Relaxed structures: Cu5Zn2Ga

A uniaxial stress strained Cu5Zn2Ga along [110]. Positive strain is tensile. Indices refer to the conventional cell of the ordered crystal (I4/mmm). On the tetragonal axes of the simpler crystal in which Cu and Ga aren't told apart, [110] is of the type <100>. The atoms and the rest of the lattice relaxed, so that the only stress is the imposed one.

Cu5Zn2Ga (I4/mmm), relaxed in PBEsol (VASP):
{"group": "I4/mmm", "cell": {"a": 3.749, "c": 13.898}, "sites": [["Cu", "2a", 0, 0, 0], ["Cu", "8g", 0, 0.5, 0.1241], ["Ga", "2b", 0, 0, 0.5], ["Zn", "4e", 0, 0, 0.2478]]}

Cu5Zn2Ga (I4/mmm), +1.2% uniaxial strain along [110], relaxed in r2SCAN (VASP):
{"group": "Fmmm", "cell": {"a": 5.396, "b": 5.416, "c": 13.505}, "sites": [["Cu", "4a", 0, 0, 0], ["Cu", "16j", 0.25, 0.25, 0.1237], ["Ga", "4b", 0, 0, 0.5], ["Zn", "8i", 0, 0, 0.2473]]}

Cu5Zn2Ga (I4/mmm), +1.2% uniaxial strain along [110], relaxed in PBEsol (VASP):
{"group": "Fmmm", "cell": {"a": 5.315, "b": 5.366, "c": 13.739}, "sites": [["Cu", "4a", 0, 0, 0], ["Cu", "16j", 0.25, 0.25, 0.1241], ["Ga", "4b", 0, 0, 0.5], ["Zn", "8i", 0, 0, 0.2477]]}

Cu5Zn2Ga (I4/mmm), +2.4% uniaxial strain along [110], relaxed in r2SCAN (VASP):
{"group": "Fmmm", "cell": {"a": 5.434, "b": 5.46, "c": 13.338}, "sites": [["Cu", "4a", 0, 0, 0], ["Cu", "16j", 0.25, 0.25, 0.1236], ["Ga", "4b", 0, 0, 0.5], ["Zn", "8i", 0, 0, 0.2472]]}

Cu5Zn2Ga (I4/mmm), +2.4% uniaxial strain along [110], relaxed in PBEsol (VASP):
{"group": "Fmmm", "cell": {"a": 5.399, "b": 5.429, "c": 13.36}, "sites": [["Cu", "4a", 0, 0, 0], ["Cu", "16j", 0.25, 0.25, 0.124], ["Ga", "4b", 0, 0, 0.5], ["Zn", "8i", 0, 0, 0.2476]]}

Cu5Zn2Ga (I4/mmm), +3.6% uniaxial strain along [110], relaxed in r2SCAN (VASP):
{"group": "Fmmm", "cell": {"a": 5.443, "b": 5.524, "c": 13.193}, "sites": [["Cu", "4a", 0, 0, 0], ["Cu", "16j", 0.25, 0.25, 0.1236], ["Ga", "4b", 0, 0, 0.5], ["Zn", "8i", 0, 0, 0.2472]]}

Cu5Zn2Ga (I4/mmm), +3.6% uniaxial strain along [110], relaxed in PBEsol (VASP):
{"group": "Fmmm", "cell": {"a": 5.406, "b": 5.493, "c": 13.223}, "sites": [["Cu", "4a", 0, 0, 0], ["Cu", "16j", 0.25, 0.25, 0.1239], ["Ga", "4b", 0, 0, 0.5], ["Zn", "8i", 0, 0, 0.2475]]}

Cu5Zn2Ga (I4/mmm), +3.6% uniaxial strain along [110], other dimensions held, relaxed in r2SCAN (VASP):
{"group": "Fmmm", "cell": {"a": 5.332, "b": 5.524, "c": 13.885}, "sites": [["Cu", "4a", 0, 0, 0], ["Cu", "16j", 0.25, 0.25, 0.1239], ["Ga", "4b", 0, 0, 0.5], ["Zn", "8i", 0, 0, 0.2475]]}

Cu5Zn2Ga (I4/mmm), +3.6% uniaxial strain along [110], other dimensions held, relaxed in PBEsol (VASP):
{"group": "Fmmm", "cell": {"a": 5.302, "b": 5.493, "c": 13.898}, "sites": [["Cu", "4a", 0, 0, 0], ["Cu", "16j", 0.25, 0.25, 0.1239], ["Ga", "4b", 0, 0, 0.5], ["Zn", "8i", 0, 0, 0.2475]]}
